Crystal record: BaGa2 (P4/nmm)

BaGa2 was modelled from BaIn2 (P21/m; itself made from CaSb2 by substitution) by replacing In by Ga.

Method
PBEsol: plane-wave DFT, gave the structure
PET-OMAD-S: machine-learned potential, relaxed for itself
r2SCAN: meta-GGA DFT, relaxed for itself

Computing times, on virtual CPUs of a shared Intel Xeon (Granite Rapids) server
Method | k-points | One run
PBEsol | 8×8×5 | 28 s on 1 CPU
r2SCAN | 8×8×5 | 1.9 min on 1 CPU
PET-OMAD-S | n/a | under 1 s on 1 CPU
One run is the wall time to compute the 6-atom cell from scratch, at fixed geometry with those k-points, plus any analysis of its bands, orbitals and charges, which differs between methods.

The density of states is a broadened average over interpolated bands, and can be 20% or more from the value at the Fermi level itself.

Properties
Property | PBEsol | PET-OMAD-S | r2SCAN
Formation energy (eV/atom) | −0.490 | −0.455 | −0.519
Volume per atom (Å³) | 26.95 | 26.81 | 28.11
Bulk modulus (GPa) | 30 | 24 | 28
Density of states at E_F (states/eV per atom) | 0.29 | n/a | 0.29
Shear modulus (GPa) | 20 | 15 | 20
Highest phonon at Γ (cm⁻¹) | 173 | 167 | 174

It has no band gap in PBEsol, and the states at the Fermi level are mainly Ga p and Ba d.

Experiment
A sample of this composition has been made, with a cell that fits P6/mmm (Haarmann et al., 2009).

Stability
At 0 K, PBEsol finds no imaginary vibration at the zone centre, though PET-OMAD-S finds a vibration that is very soft or unstable.

Structure
The crystal is tetragonal (P4/nmm). Its primitive cell in JSON:
{"lattice_angstrom": [[3.2414, 0.0, 3.2415], [3.2415, 0.0, -3.2414], [0.0, 7.6938, 0.0]], "species": ["Ga", "Ga", "Ga", "Ga", "Ba", "Ba"], "fractional": [[0.75, 0.25, 0.0], [0.25, 0.75, 0.0], [0.25, 0.25, 0.8095], [0.75, 0.75, 0.1905], [0.25, 0.25, 0.3115], [0.75, 0.75, 0.6885]]}